Relaxed structures: PtSb

One point defect at a time was put into PtSb: Pt vacancy; Sb interstitial; H interstitial. The perfect cell has 32 atoms. Its lattice was held, and the atoms relaxed.

A neutral Sb interstitial in PtSb (P63/mmc), 32-atom cell, relaxed in PBE (VASP):
33
Lattice="8.4416 0 0 -4.2208 7.3106 0 0 0 11.0961" pbc="T T T"
Pt -2.009 3.597 0.092
Sb 4.19 2.232 1.185
Sb 0.198 2.322 1.164
Sb -1.948 6.221 1.185
Sb 2.14 6.075 1.419
Pt 4.506 4.709 2.135
Pt -0.076 0.14 2.749
Pt 1.952 3.651 2.749
Pt 4.158 0.036 2.796
Sb -1.805 3.479 2.936
Sb 2.064 1.245 4.106
Sb 6.293 1.012 4.328
Sb 0.159 5.01 4.328
Sb 4.237 4.865 4.677
Pt 0.07 0.03 5.558
Pt 4.081 0.081 5.591
Pt 2.12 3.58 5.558
Pt -2.035 3.612 5.653
Sb 0.054 2.406 6.955
Sb 4.272 2.408 7.021
Sb -2.06 6.062 7.021
Sb 2.122 6.086 7.043
Pt 2.162 3.651 8.306
Pt -4.191 7.268 8.306
Pt 0.065 7.273 8.318
Pt -2.027 3.607 8.407
Sb 2.187 1.174 9.6
Sb 6.449 1.186 9.707
Sb 0.086 4.788 9.707
Sb 4.297 4.83 9.677
Pt 0.237 7.174 11.016
Pt 2.235 3.571 11.058
Pt -4.085 7.245 11.058

A neutral H interstitial in PtSb (P63/mmc), 32-atom cell, relaxed in PBE (VASP):
33
Lattice="8.4416 0 0 -4.2208 7.3106 0 0 0 11.0961" pbc="T T T"
Pt 8.431 0 0.001
Sb -0.052 2.415 1.374
Sb 4.147 2.431 1.363
Sb -2.152 6.075 1.354
Sb 2.08 6.086 1.374
Pt 6.203 3.605 2.745
Pt 4.168 0.008 2.752
Pt 2.013 3.619 2.772
Pt 4.158 7.278 2.774
Sb -0.125 4.87 3.998
Sb 2.081 1.138 4.136
Sb 6.301 1.188 4.164
Sb 4.187 4.826 4.153
Pt 2.205 3.458 5.539
Pt -2.066 3.627 5.528
H 1.372 4.901 5.539
Pt 4.195 7.242 5.55
Pt 0.003 7.274 5.539
Sb 0.03 2.426 6.925
Sb 4.277 2.406 6.941
Sb -2.097 6.087 6.914
Sb 2.148 6.182 7.08
Pt 4.213 0.034 8.325
Pt 0.08 0.07 8.332
Pt -2.079 3.677 8.304
Pt 2.163 3.706 8.306
Sb 6.339 1.23 9.724
Sb 2.124 1.264 9.715
Sb -0.007 4.881 9.704
Sb 4.238 4.892 9.704
Pt 4.201 0.001 11.087
Pt 6.308 3.648 11.077
Pt 2.078 3.679 11.087
